Relaxed structures from a DFT study of Sr on Si's site in Si3N4 (P31c)

They can include metastable forms and reference structures, such as a clean host or a free molecule. Learned potentials proposed many of the starting structures, and made any amorphous part.

A periodic cell (N48Si35Sr, charge -2), relaxed in HSE06:
84
Lattice="3.8763 -6.7139 5.6197 -7.7525 0 5.6197 -3.8763 -6.7139 -5.6197" pbc="T T T"
N -3.842 -6.713 -4.008
N -2.674 -8.844 -2.622
N -6.339 -6.721 -2.57
N -2.611 -4.567 -2.62
N -1.591 -11.287 -1.466
N -4.986 -9.32 -1.276
N -1.019 -6.352 -1.276
N -1.127 -2.636 -1.294
Si -3.495 -8.312 -1.175
N -3.879 -6.624 -1.233
N -8.785 -6.402 -1.249
Si -5.502 -6.109 -1.164
Si -2.539 -5.541 -1.195
N -5.631 -4.385 -1.146
Si -6.172 -9.545 -0.009
Si -0.21 -7.32 -0.032
Si -7.957 -7.248 0.012
Si -2.261 -2.886 -0.004
Si -5.216 -3.258 0.056
Sr -3.313 -10.963 0.173
N -2.746 -8.679 0.222
N -6.297 -6.763 0.223
N -2.649 -4.558 0.224
N -8.745 -7.025 1.54
N -1.017 -6.985 1.521
N -1.657 -2.288 1.523
Si 0.238 -11.671 1.625
N -5.548 -9.029 1.55
Si -10.293 -7.83 1.633
Si -2.528 -7.833 1.607
N -4.987 -4.059 1.571
Si -1.597 -0.536 1.637
N -1.253 -10.98 1.7
Si -5.462 -7.275 1.663
N -3.857 -6.668 1.706
Si -3.523 -4.997 1.658
N -7.721 -4.47 2.482
N 0.051 -4.473 2.512
N -3.858 -11.172 2.589
Si -7.962 -6.154 2.829
Si -0.175 -6.181 2.775
Si -6.16 -3.824 2.809
Si 1.665 -3.823 2.821
Si -9.088 -3.435 2.759
Si -1.282 -3.418 2.794
Si -4.089 -12.872 2.867
Si -2.233 -10.507 2.913
Si -5.222 -10.132 2.874
N -6.465 -11.328 3.025
N 1.39 -6.876 3.01
N -6.303 -6.655 3.028
N -2.578 -4.567 3.033
N -6.511 -2.134 3.015
N -2.631 -8.812 3.056
Si 2.301 -6.203 4.328
N -5.524 -4.38 4.328
N -4.984 -9.335 4.372
N -0.971 -6.357 4.366
Si -2.536 -5.57 4.445
Si -7.403 -1.728 4.444
Si -6.462 -12.282 4.485
Si -3.545 -8.398 4.461
N -3.849 -6.685 4.48
Si -5.496 -6.118 4.475
N -7.65 -8.841 5.126
N 0.025 -8.972 5.317
N -3.854 -2.212 5.274
Si -6.276 -9.573 5.582
Si -0.203 -7.31 5.614
Si -5.195 -3.254 5.595
N 1.44 -6.744 5.8
N -2.592 -4.545 5.842
N -6.468 -2.114 5.824
N -6.53 -11.288 5.856
N -2.58 -8.769 5.85
N -6.324 -6.611 5.874
N -5.505 -9.035 7.1
N -4.977 -4.041 7.107
Si -5.509 -7.312 7.214
N -0.997 -6.98 7.154
Si -2.547 -7.796 7.275
N -3.869 -6.686 7.272
Si -3.541 -4.985 7.27
N -3.832 -6.769 10.055

A periodic cell (N48Si35Sr, charge -1, net moment 1 μB), relaxed in HSE06:
84
Lattice="3.8763 -6.7139 5.6197 -7.7525 0 5.6197 -3.8763 -6.7139 -5.6197" pbc="T T T"
N -3.849 -6.708 -4.005
N -2.662 -8.844 -2.629
N -6.335 -6.715 -2.571
N -2.61 -4.567 -2.616
N -1.578 -11.265 -1.462
N -4.963 -9.32 -1.259
N -1.034 -6.351 -1.286
N -1.129 -2.63 -1.28
Si -3.471 -8.306 -1.186
N -3.881 -6.629 -1.226
N -8.785 -6.398 -1.248
Si -5.505 -6.114 -1.16
Si -2.557 -5.533 -1.192
N -5.621 -4.389 -1.147
Si -6.171 -9.547 -0.011
Si -7.962 -7.252 0.011
Si -0.294 -7.253 0.001
Si -2.267 -2.884 0.006
Si -5.213 -3.26 0.058
Sr -3.31 -10.954 0.18
N -2.597 -8.635 0.172
N -6.304 -6.765 0.221
N -2.648 -4.558 0.229
N -5.517 -9.031 1.539
N -8.756 -7.02 1.535
N -1.656 -2.29 1.531
Si 0.237 -11.676 1.64
Si -10.3 -7.827 1.626
Si -2.537 -7.828 1.614
N -1.021 -6.98 1.553
N -4.994 -4.064 1.573
Si -1.601 -0.541 1.639
N -1.232 -10.934 1.694
Si -5.468 -7.276 1.654
N -3.862 -6.672 1.696
Si -3.528 -4.993 1.661
N -7.723 -4.47 2.487
N 0.049 -4.471 2.515
N -3.851 -11.175 2.597
Si -7.967 -6.152 2.813
Si -0.177 -6.166 2.805
Si -6.162 -3.822 2.812
Si 1.663 -3.825 2.813
Si -9.082 -3.44 2.792
Si -1.283 -3.416 2.804
Si -4.088 -12.877 2.867
Si -2.226 -10.51 2.92
Si -5.216 -10.139 2.86
N -6.471 -11.319 3.024
N -2.648 -8.819 3.045
N 1.394 -6.851 3.008
N -6.316 -6.675 3.023
N -2.581 -4.567 3.037
N -6.517 -2.135 3.016
Si 2.304 -6.188 4.338
N -5.542 -4.392 4.335
N -4.996 -9.324 4.366
N -0.98 -6.359 4.374
Si -2.542 -5.566 4.449
Si -7.404 -1.723 4.446
Si -6.461 -12.289 4.473
Si -3.535 -8.392 4.46
N -3.858 -6.687 4.477
Si -5.503 -6.127 4.456
N -7.572 -8.796 5.11
N 0.023 -8.967 5.323
N -3.856 -2.217 5.278
Si -6.172 -9.622 5.624
Si -0.203 -7.304 5.622
Si -5.2 -3.259 5.595
N -6.55 -11.281 5.849
N -2.584 -8.774 5.848
N -6.348 -6.719 5.828
N 1.438 -6.733 5.805
N -2.594 -4.546 5.846
N -6.47 -2.113 5.822
N -5.507 -9.039 7.126
N -4.99 -4.063 7.098
Si -5.507 -7.313 7.226
N -1.002 -6.98 7.159
Si -2.546 -7.801 7.275
N -3.873 -6.691 7.263
Si -3.545 -4.988 7.266
N -3.834 -6.762 10.056

A periodic cell (N48Si35Sr, charge +1, net moment 1 μB), relaxed in HSE06:
84
Lattice="3.8763 -6.7139 5.6197 -7.7525 0 5.6197 -3.8763 -6.7139 -5.6197" pbc="T T T"
N -3.856 -6.675 -4.011
N -2.63 -8.825 -2.64
N -6.349 -6.716 -2.568
N -2.658 -4.524 -2.625
N -1.155 -6.412 -1.321
N -1.133 -2.61 -1.253
N -4.921 -9.318 -1.233
Si -3.477 -8.277 -1.232
N -3.92 -6.632 -1.22
N -8.802 -6.376 -1.239
Si -5.542 -6.114 -1.153
Si -2.626 -5.5 -1.22
N -5.619 -4.391 -1.156
Si -6.174 -9.538 -0.006
Si -0.899 -7.525 -0.039
Si -7.981 -7.254 0.006
Si -2.27 -2.884 0.025
N -2.398 -8.487 0.111
Si -5.21 -3.272 0.067
Sr -3.386 -10.951 0.202
N -6.328 -6.774 0.22
N -2.665 -4.558 0.224
N -5.472 -9.036 1.523
N -8.767 -7.005 1.524
N -1.645 -2.284 1.547
Si 0.201 -11.627 1.624
N -1.287 -10.914 1.638
Si -10.302 -7.792 1.601
Si -5.505 -7.281 1.647
N -1.103 -6.934 1.583
N -5.013 -4.083 1.583
Si -2.591 -7.785 1.714
N -3.903 -6.673 1.687
Si -3.539 -4.988 1.661
Si -1.604 -0.534 1.653
N 0.061 -4.468 2.545
N -3.869 -11.189 2.593
N -7.739 -4.508 2.556
Si 1.638 -3.781 2.7
Si -7.99 -6.186 2.84
Si -0.192 -6.176 2.798
Si -6.174 -3.856 2.834
Si -9.071 -3.459 2.842
Si -1.296 -3.404 2.818
Si -4.101 -12.887 2.871
Si -2.243 -10.532 2.916
Si -5.212 -10.137 2.867
N -6.512 -11.274 3.033
N -2.67 -8.843 3.042
N 1.402 -6.825 2.996
N -6.347 -6.725 3.022
N -2.579 -4.558 3.037
N -6.507 -2.156 3.036
N 2.197 -4.586 4.112
N -4.948 -9.355 4.375
N -0.966 -6.352 4.376
Si 2.3 -6.289 4.371
Si -5.495 -6.202 4.421
Si -2.532 -5.564 4.447
N -5.559 -4.455 4.36
Si -6.456 -12.25 4.474
Si -3.518 -8.398 4.478
N -3.83 -6.692 4.454
Si -7.394 -1.728 4.455
N 0.023 -8.971 5.337
N -3.858 -2.221 5.265
N -7.126 -8.204 5.397
Si -0.227 -7.316 5.631
Si -5.196 -3.273 5.567
Si -6.075 -9.552 5.665
N -6.263 -7.036 5.749
N -6.66 -11.163 5.792
N 1.423 -6.73 5.814
N -2.572 -4.542 5.844
N -6.464 -2.121 5.831
N -2.568 -8.777 5.855
N -4.988 -4.089 7.072
N -5.398 -9.071 7.179
N -1.009 -6.981 7.167
Si -3.521 -4.997 7.249
Si -2.536 -7.822 7.291
Si -5.456 -7.365 7.258
N -3.854 -6.692 7.275
N -3.823 -6.745 10.068

A periodic cell (N48Si35Sr, charge +2, net moment 2 μB), relaxed in HSE06:
84
Lattice="3.8763 -6.7139 5.6197 -7.7525 0 5.6197 -3.8763 -6.7139 -5.6197" pbc="T T T"
N -3.84 -6.692 -4.003
N -2.612 -8.832 -2.645
N -6.313 -6.713 -2.577
N -2.621 -4.556 -2.615
N -1.597 -11.244 -1.453
Si -3.519 -8.302 -1.315
N -8.773 -6.397 -1.257
N -1.011 -6.3 -1.308
N -4.927 -9.333 -1.248
N -3.866 -6.652 -1.193
Si -5.509 -6.12 -1.16
Si -2.571 -5.513 -1.197
N -5.597 -4.399 -1.166
N -1.116 -2.631 -1.248
N -1.127 -8.757 -0.203
Si -6.174 -9.549 -0.012
Si -7.959 -7.268 -0.004
Si -0.302 -7.056 0.028
Si -2.264 -2.881 0.024
N -2.393 -8.6 0.101
Si -5.196 -3.278 0.054
Sr -3.383 -11.028 0.188
N -6.297 -6.784 0.21
N -2.638 -4.564 0.23
N -5.454 -9.044 1.517
N -8.752 -7.007 1.516
N -1.648 -2.287 1.541
Si 0.231 -11.663 1.643
N -1.23 -10.905 1.639
Si -10.286 -7.81 1.593
Si -5.469 -7.292 1.632
N -1.017 -6.923 1.57
N -4.997 -4.089 1.569
Si -1.592 -0.54 1.63
Si -2.507 -7.759 1.718
N -3.844 -6.699 1.652
Si -3.526 -4.988 1.653
N -7.724 -4.464 2.459
N 0.059 -4.46 2.508
N -3.838 -11.186 2.603
Si -5.208 -10.171 2.823
Si -7.949 -6.144 2.767
Si -0.158 -6.135 2.844
Si -6.156 -3.823 2.81
Si 1.674 -3.831 2.784
Si -1.289 -3.425 2.787
Si -4.072 -12.899 2.858
Si -2.207 -10.541 2.902
Si -9.064 -3.457 2.876
N -6.48 -11.312 3.011
N -2.625 -8.832 3.027
N 1.412 -6.826 2.991
N -6.319 -6.715 3.005
N -2.577 -4.576 3.032
N -6.515 -2.14 3.015
N -4.963 -9.327 4.348
Si 2.318 -6.183 4.347
N -5.568 -4.426 4.339
Si -6.448 -12.312 4.426
N -0.974 -6.363 4.381
Si -5.503 -6.156 4.42
Si -2.536 -5.561 4.449
Si -7.391 -1.721 4.447
Si -3.48 -8.368 4.451
N -3.854 -6.691 4.451
N 0.029 -8.978 5.321
N -3.853 -2.232 5.271
Si -0.194 -7.322 5.627
Si -5.202 -3.275 5.584
Si -5.671 -9.87 5.747
N -6.53 -11.273 5.822
N -2.582 -8.796 5.842
N -6.363 -6.883 5.765
N 1.444 -6.733 5.798
N -2.574 -4.547 5.84
N -6.455 -2.111 5.815
N -4.993 -4.097 7.08
N -5.462 -9.057 7.175
Si -5.492 -7.316 7.227
N -0.996 -6.988 7.154
N -3.87 -6.702 7.234
Si -3.537 -4.999 7.243
Si -2.534 -7.811 7.274
N -3.826 -6.756 10.049

A periodic cell (N48Si35Sr, charge +4), relaxed in DD-RSH-CAM:
84
Lattice="3.8763 -6.7139 5.6197 -7.7525 0 5.6197 -3.8763 -6.7139 -5.6197" pbc="T T T"
N -3.872 -6.674 -4.014
N -2.735 -8.8 -2.649
N -6.353 -6.71 -2.571
N -2.645 -4.52 -2.578
N -1.066 -6.32 -1.29
N -4.985 -9.365 -1.214
Si -3.554 -8.308 -1.158
N -3.914 -6.63 -1.233
N -8.779 -6.408 -1.248
Si -5.535 -6.104 -1.162
Si -2.626 -5.523 -1.179
N -5.653 -4.391 -1.2
N -1.237 -2.355 -1.233
Sr -3.08 -11.046 -0.017
Si -6.172 -9.563 0.041
Si -7.931 -7.231 0.015
Si -5.262 -3.304 0.045
Si -0.312 -6.964 0.062
Si -2.366 -2.897 0.126
N -2.647 -8.657 0.167
N -6.303 -6.751 0.229
N -2.638 -4.575 0.254
N -8.763 -6.962 1.526
N -1.233 -10.904 1.613
N -5.569 -9.031 1.581
Si -2.578 -7.854 1.606
N -1.022 -6.993 1.575
N -5.03 -4.117 1.55
N -1.669 -2.316 1.592
Si 0.219 -11.651 1.665
Si -10.29 -7.702 1.681
Si -5.487 -7.284 1.653
N -3.879 -6.698 1.699
Si -3.563 -5.03 1.672
Si -1.611 -0.567 1.7
Si 1.253 -3.501 2.025
N -3.867 -11.196 2.477
N -0.01 -4.47 2.54
N -7.762 -4.41 2.592
Si -4.097 -12.883 2.845
Si -5.221 -10.193 2.807
Si -7.971 -6.112 2.812
Si -6.138 -3.849 2.818
Si -2.25 -10.523 2.858
Si -0.202 -6.179 2.857
Si -9.121 -3.407 2.889
Si -1.402 -3.428 2.885
N -6.51 -11.358 3.044
N -2.634 -8.834 3.028
N 1.424 -6.789 3
N -6.352 -6.679 3.02
N -2.632 -4.605 3.06
N -6.464 -2.17 3.085
N -8.238 -9.588 4.16
N -5.515 -4.435 4.325
N -4.952 -9.384 4.355
Si -3.482 -8.395 4.437
Si 2.283 -7.199 4.389
N -0.986 -6.349 4.407
Si -5.494 -6.162 4.418
Si -6.447 -12.354 4.456
N -3.872 -6.726 4.492
Si -2.578 -5.582 4.477
Si -7.256 -1.808 4.535
N -8.052 -8.801 4.876
N -0.029 -8.991 5.346
N -3.845 -2.196 5.305
Si -5.042 -3.35 5.553
Si -0.287 -7.342 5.671
N -6.522 -11.309 5.846
Si -5.613 -9.931 5.763
N 1.418 -6.858 5.812
N -6.377 -6.768 5.795
N -2.624 -8.815 5.874
N -2.696 -4.548 5.854
N -6.492 -2.344 6.024
N -5.041 -4.155 7.09
N -5.498 -9.045 7.17
Si -5.504 -7.293 7.184
N -1.042 -7.008 7.186
Si -2.555 -7.845 7.306
N -3.887 -6.739 7.288
Si -3.567 -5.046 7.284
N -3.8 -6.864 10.115

A periodic cell (N48Si35Sr, charge +3, net moment 1 μB), relaxed in DD-RSH-CAM:
84
Lattice="3.8763 -6.7139 5.6197 -7.7525 0 5.6197 -3.8763 -6.7139 -5.6197" pbc="T T T"
N -3.871 -6.698 -4.018
N -2.694 -8.796 -2.698
N -6.349 -6.726 -2.57
N -2.631 -4.55 -2.618
Si -3.499 -8.319 -1.251
N -1.026 -6.339 -1.297
N -1.235 -2.363 -1.286
N -4.922 -9.372 -1.223
N -3.87 -6.662 -1.216
N -8.795 -6.41 -1.245
Si -5.506 -6.125 -1.166
Si -2.559 -5.537 -1.209
N -5.65 -4.418 -1.178
N -1.272 -9.445 -0.407
Sr -3.078 -11.113 0.001
Si -6.144 -9.566 0.024
Si -7.915 -7.223 -0.001
Si -0.237 -7.114 0.019
Si -5.258 -3.314 0.042
N -2.386 -8.639 0.062
Si -2.344 -2.906 0.081
N -6.274 -6.773 0.217
N -2.618 -4.582 0.223
N -5.517 -9.042 1.545
N -8.743 -6.962 1.504
N -5.001 -4.141 1.537
Si 0.199 -11.666 1.639
Si -10.269 -7.7 1.631
Si -5.458 -7.299 1.645
N -0.99 -6.949 1.573
N -3.819 -6.751 1.625
Si -3.525 -5.05 1.637
N -1.663 -2.329 1.572
N -1.289 -10.987 1.687
Si -2.469 -7.839 1.659
Si -1.609 -0.581 1.689
Si 1.301 -3.507 2.008
N -3.898 -11.201 2.52
N 0.029 -4.455 2.522
N -7.749 -4.414 2.571
Si -9.134 -3.409 2.745
Si -5.251 -10.166 2.848
Si -0.167 -6.163 2.842
Si -7.953 -6.116 2.809
Si -6.13 -3.867 2.793
Si -4.108 -12.894 2.858
Si -2.289 -10.557 2.902
Si -1.369 -3.44 2.858
N -6.537 -11.335 3.047
N -2.676 -8.86 3.031
N 1.457 -6.75 3.001
N -6.31 -6.651 2.994
N -2.603 -4.618 3.038
N -6.444 -2.183 3.056
N -5.478 -4.419 4.297
N -5.081 -9.321 4.355
Si 2.302 -7.208 4.37
N -0.955 -6.346 4.396
Si -5.472 -6.146 4.416
Si -6.469 -12.315 4.482
Si -3.575 -8.433 4.462
N -3.852 -6.727 4.464
Si -2.554 -5.597 4.462
Si -7.256 -1.821 4.494
N -0.022 -9.005 5.334
N -7.843 -8.802 5.332
N -3.812 -2.192 5.279
Si -5.023 -3.336 5.522
Si -6.277 -9.606 5.593
Si -0.279 -7.358 5.656
N -6.654 -11.265 5.813
N 1.427 -6.878 5.801
N -6.325 -6.688 5.806
N -2.662 -4.552 5.836
N -2.611 -8.816 5.854
N -6.474 -2.343 5.987
N -5.599 -9.013 7.1
N -5.006 -4.143 7.055
Si -5.491 -7.291 7.174
N -1.027 -7.016 7.173
Si -2.549 -7.85 7.287
N -3.865 -6.738 7.274
Si -3.545 -5.046 7.273
N -3.787 -6.88 10.103

A periodic cell (N48Si35Sr, charge +2), relaxed in DD-RSH-CAM:
84
Lattice="3.8763 -6.7139 5.6197 -7.7525 0 5.6197 -3.8763 -6.7139 -5.6197" pbc="T T T"
N -3.844 -6.692 -4.005
N -2.693 -8.864 -2.69
N -6.303 -6.71 -2.575
N -2.614 -4.573 -2.62
N -1.61 -11.267 -1.464
Si -3.567 -8.338 -1.353
N -4.957 -9.356 -1.251
N -0.992 -6.265 -1.274
N -3.853 -6.678 -1.187
N -8.767 -6.397 -1.245
Si -5.502 -6.126 -1.154
Si -2.574 -5.514 -1.196
N -5.582 -4.402 -1.164
N -1.118 -2.638 -1.246
N -1.208 -8.47 -0.496
Si -6.183 -9.565 0
N -2.339 -8.509 0.049
Si -7.958 -7.271 0.011
Si -2.269 -2.885 0.024
Si -0.278 -7.015 0.087
Si -5.192 -3.276 0.059
Sr -3.343 -11.012 0.183
N -6.292 -6.792 0.214
N -2.662 -4.564 0.226
N -5.448 -9.051 1.518
N -8.754 -7.019 1.535
N -1.655 -2.296 1.541
Si 0.231 -11.665 1.639
N -1.215 -10.881 1.645
Si -10.296 -7.816 1.586
Si -5.464 -7.298 1.637
N -1.013 -6.898 1.607
N -5.002 -4.09 1.571
Si -1.592 -0.549 1.63
Si -2.491 -7.73 1.729
N -3.847 -6.695 1.656
Si -3.534 -4.989 1.659
N -7.723 -4.474 2.481
N 0.048 -4.479 2.52
N -3.827 -11.193 2.607
Si -5.199 -10.183 2.823
Si -7.944 -6.152 2.782
Si 1.658 -3.852 2.785
Si -6.157 -3.827 2.814
Si -1.296 -3.443 2.781
Si -4.066 -12.904 2.869
Si -2.199 -10.543 2.906
Si -0.148 -6.144 2.876
Si -9.063 -3.466 2.879
N -6.468 -11.326 3.006
N -2.635 -8.835 3.011
N 1.412 -6.854 2.999
N -6.312 -6.713 3.008
N -2.58 -4.59 3.033
N -6.53 -2.149 3.008
N -4.949 -9.343 4.349
Si 2.316 -6.192 4.343
N -5.563 -4.426 4.34
Si -6.448 -12.32 4.425
Si -3.476 -8.372 4.447
N -0.969 -6.358 4.404
Si -5.496 -6.155 4.425
Si -7.393 -1.726 4.443
N -3.852 -6.698 4.453
Si -2.536 -5.566 4.455
N 0.029 -8.975 5.338
N -3.853 -2.233 5.299
Si -0.192 -7.32 5.644
Si -5.201 -3.276 5.589
Si -5.66 -9.881 5.745
N -6.53 -11.275 5.817
N -2.573 -8.792 5.834
N -6.342 -6.871 5.782
N 1.446 -6.739 5.803
N -2.594 -4.555 5.843
N -6.446 -2.104 5.801
N -5.002 -4.099 7.084
N -5.453 -9.07 7.171
Si -5.485 -7.327 7.239
N -0.991 -6.998 7.171
N -3.867 -6.71 7.24
Si -2.531 -7.817 7.273
Si -3.548 -5.005 7.251
N -3.826 -6.763 10.049

A periodic cell (N48Si35Sr), relaxed in DD-RSH-CAM:
84
Lattice="3.8763 -6.7139 5.6197 -7.7525 0 5.6197 -3.8763 -6.7139 -5.6197" pbc="T T T"
N -3.851 -6.686 -4.013
N -2.659 -8.847 -2.645
N -6.345 -6.704 -2.578
N -2.634 -4.546 -2.626
N -1.598 -11.263 -1.48
N -1.153 -6.419 -1.319
N -1.131 -2.628 -1.254
N -4.924 -9.331 -1.237
Si -3.484 -8.28 -1.244
N -3.924 -6.632 -1.223
N -8.802 -6.382 -1.243
Si -5.543 -6.115 -1.158
Si -2.625 -5.508 -1.217
N -5.625 -4.39 -1.141
Si -6.171 -9.556 -0.007
Si -0.895 -7.53 -0.035
Si -7.988 -7.265 0.005
Si -2.275 -2.879 0.022
N -2.406 -8.46 0.108
Si -5.209 -3.266 0.073
Sr -3.271 -10.928 0.183
N -6.332 -6.783 0.211
N -2.686 -4.554 0.217
N -5.475 -9.039 1.522
N -8.769 -7.021 1.53
N -1.655 -2.283 1.545
Si 0.224 -11.642 1.623
Si -10.307 -7.818 1.605
Si -5.509 -7.286 1.639
N -1.107 -6.943 1.583
N -5.016 -4.078 1.588
Si -1.605 -0.53 1.633
N -1.246 -10.91 1.693
Si -2.594 -7.777 1.71
N -3.911 -6.671 1.684
Si -3.544 -4.986 1.662
N 0.041 -4.473 2.493
N -3.852 -11.19 2.587
N -7.734 -4.517 2.566
Si -7.991 -6.193 2.84
Si -0.18 -6.165 2.784
Si -6.175 -3.856 2.842
Si 1.645 -3.846 2.784
Si -9.064 -3.466 2.841
Si -1.28 -3.421 2.8
Si -4.102 -12.885 2.866
Si -2.237 -10.533 2.93
Si -5.2 -10.15 2.856
N -6.474 -11.301 3.011
N -2.68 -8.845 3.034
N 1.397 -6.84 2.975
N -6.343 -6.721 3.016
N -2.582 -4.564 3.032
N -6.525 -2.162 3.027
Si 2.295 -6.187 4.327
N -4.948 -9.358 4.365
N -3.825 -6.696 4.443
N -0.962 -6.351 4.369
Si -5.49 -6.207 4.419
Si -2.524 -5.566 4.442
N -5.56 -4.458 4.365
Si -7.405 -1.717 4.45
Si -6.478 -12.256 4.463
Si -3.52 -8.399 4.473
N 0.019 -8.962 5.35
N -3.859 -2.233 5.289
N -7.12 -8.208 5.4
Si -0.207 -7.298 5.627
Si -5.203 -3.285 5.592
Si -6.072 -9.562 5.661
N -6.244 -7.054 5.741
N -6.626 -11.178 5.801
N -2.57 -8.776 5.849
N 1.434 -6.723 5.799
N -2.594 -4.549 5.837
N -6.458 -2.112 5.813
N -5.002 -4.099 7.087
N -5.394 -9.086 7.173
N -1.006 -6.99 7.165
Si -2.538 -7.821 7.286
Si -5.46 -7.378 7.262
N -3.857 -6.699 7.267
Si -3.538 -4.999 7.256
N -3.839 -6.75 10.053

A periodic cell (N48Si35Sr, charge -2), relaxed in DD-RSH-CAM:
84
Lattice="3.8763 -6.7139 5.6197 -7.7525 0 5.6197 -3.8763 -6.7139 -5.6197" pbc="T T T"
N -3.845 -6.716 -4.009
N -2.685 -8.85 -2.628
N -6.335 -6.712 -2.573
N -2.595 -4.574 -2.623
N -1.603 -11.301 -1.486
N -4.988 -9.326 -1.274
N -1.018 -6.354 -1.278
N -1.129 -2.633 -1.285
Si -3.504 -8.307 -1.182
N -3.879 -6.62 -1.238
N -8.78 -6.402 -1.247
Si -5.5 -6.107 -1.165
Si -2.536 -5.541 -1.197
N -5.631 -4.383 -1.142
Si -6.172 -9.549 -0.005
Si -0.201 -7.309 -0.029
Si -7.956 -7.249 0.018
Si -2.268 -2.885 0.001
Si -5.214 -3.256 0.059
Sr -3.29 -10.968 0.179
N -2.754 -8.655 0.216
N -6.296 -6.769 0.216
N -2.66 -4.555 0.218
N -5.546 -9.029 1.55
N -8.748 -7.024 1.543
N -1.019 -6.984 1.519
N -1.659 -2.295 1.528
Si 0.248 -11.678 1.628
Si -10.296 -7.83 1.631
Si -2.534 -7.824 1.605
N -4.993 -4.058 1.572
Si -1.597 -0.542 1.637
N -1.24 -10.99 1.726
Si -5.466 -7.274 1.66
N -3.864 -6.664 1.701
Si -3.53 -4.995 1.655
N -7.721 -4.468 2.501
N 0.045 -4.476 2.512
N -3.856 -11.175 2.598
Si -7.96 -6.152 2.829
Si -0.18 -6.181 2.775
Si -6.161 -3.823 2.813
Si 1.654 -3.83 2.811
Si -9.083 -3.431 2.767
Si -1.286 -3.425 2.799
Si -4.089 -12.874 2.867
Si -2.234 -10.511 2.92
Si -5.22 -10.135 2.871
N -6.46 -11.334 3.022
N -2.642 -8.818 3.045
N 1.388 -6.867 2.999
N -6.299 -6.645 3.024
N -2.579 -4.577 3.027
N -6.522 -2.136 3.012
Si 2.297 -6.211 4.321
N -5.523 -4.374 4.33
N -4.981 -9.338 4.368
N -0.972 -6.361 4.365
Si -2.534 -5.57 4.443
Si -7.405 -1.723 4.443
Si -6.461 -12.285 4.483
Si -3.543 -8.398 4.456
N -3.847 -6.686 4.473
Si -5.491 -6.112 4.47
N -7.634 -8.83 5.151
N 0.022 -8.965 5.333
N -3.853 -2.211 5.291
Si -6.265 -9.573 5.588
Si -0.204 -7.303 5.62
Si -5.192 -3.251 5.599
N -6.539 -11.285 5.849
N -2.574 -8.764 5.843
N 1.442 -6.752 5.799
N -2.605 -4.546 5.837
N -6.461 -2.105 5.817
N -6.31 -6.616 5.867
N -5.5 -9.034 7.105
N -4.98 -4.044 7.105
Si -5.505 -7.311 7.213
N -0.998 -6.985 7.16
Si -2.548 -7.799 7.274
N -3.865 -6.686 7.268
Si -3.543 -4.986 7.27
N -3.834 -6.767 10.051

A periodic cell (N48Si35Sr, charge -1, net moment 1 μB), relaxed in DD-RSH-CAM:
84
Lattice="3.8763 -6.7139 5.6197 -7.7525 0 5.6197 -3.8763 -6.7139 -5.6197" pbc="T T T"
N -3.848 -6.71 -4.008
N -2.674 -8.848 -2.635
N -6.334 -6.705 -2.576
N -2.599 -4.576 -2.619
N -1.59 -11.28 -1.478
N -4.967 -9.324 -1.259
N -1.033 -6.352 -1.279
N -1.13 -2.631 -1.274
Si -3.479 -8.302 -1.191
N -3.885 -6.626 -1.231
N -8.783 -6.397 -1.245
Si -5.506 -6.11 -1.162
Si -2.558 -5.535 -1.193
N -5.623 -4.384 -1.144
Si -6.17 -9.549 -0.005
Si -7.961 -7.253 0.016
Si -0.285 -7.249 0.004
Si -2.27 -2.884 0.011
Si -5.212 -3.258 0.062
Sr -3.286 -10.942 0.189
N -2.609 -8.616 0.166
N -6.302 -6.771 0.216
N -2.661 -4.556 0.223
N -5.52 -9.031 1.543
N -8.756 -7.017 1.539
N -1.023 -6.977 1.548
N -1.659 -2.292 1.535
Si 0.241 -11.679 1.641
Si -10.299 -7.827 1.624
Si -2.541 -7.823 1.609
N -4.997 -4.062 1.576
Si -1.6 -0.541 1.637
N -1.225 -10.944 1.713
Si -5.47 -7.275 1.651
N -3.865 -6.67 1.691
Si -3.532 -4.993 1.659
N -7.724 -4.47 2.506
N 0.043 -4.474 2.519
N -3.853 -11.175 2.606
Si -7.966 -6.151 2.82
Si -0.179 -6.167 2.803
Si -6.163 -3.823 2.816
Si 1.653 -3.831 2.806
Si -9.08 -3.441 2.799
Si -1.285 -3.419 2.806
Si -4.089 -12.877 2.868
Si -2.228 -10.511 2.923
Si -5.216 -10.14 2.863
N -6.465 -11.326 3.019
N -2.657 -8.82 3.037
N 1.393 -6.847 2.997
N -6.313 -6.664 3.017
N -2.578 -4.576 3.031
N -6.529 -2.138 3.012
Si 2.303 -6.197 4.329
N -5.539 -4.39 4.336
N -4.986 -9.33 4.371
N -0.975 -6.36 4.375
Si -2.538 -5.567 4.448
Si -7.405 -1.722 4.445
Si -6.462 -12.29 4.47
Si -3.533 -8.388 4.456
N -3.856 -6.684 4.472
Si -5.5 -6.126 4.451
N -7.557 -8.79 5.121
N 0.022 -8.964 5.34
N -3.853 -2.216 5.296
Si -6.161 -9.623 5.627
Si -0.203 -7.301 5.628
Si -5.196 -3.257 5.597
N -6.557 -11.278 5.842
N -2.579 -8.768 5.843
N -6.338 -6.72 5.822
N 1.441 -6.74 5.801
N -2.605 -4.545 5.841
N -6.46 -2.105 5.815
N -5.5 -9.045 7.128
N -4.994 -4.065 7.097
Si -5.508 -7.318 7.221
N -1.003 -6.984 7.164
Si -2.55 -7.801 7.274
N -3.875 -6.692 7.259
Si -3.547 -4.989 7.265
N -3.834 -6.764 10.051
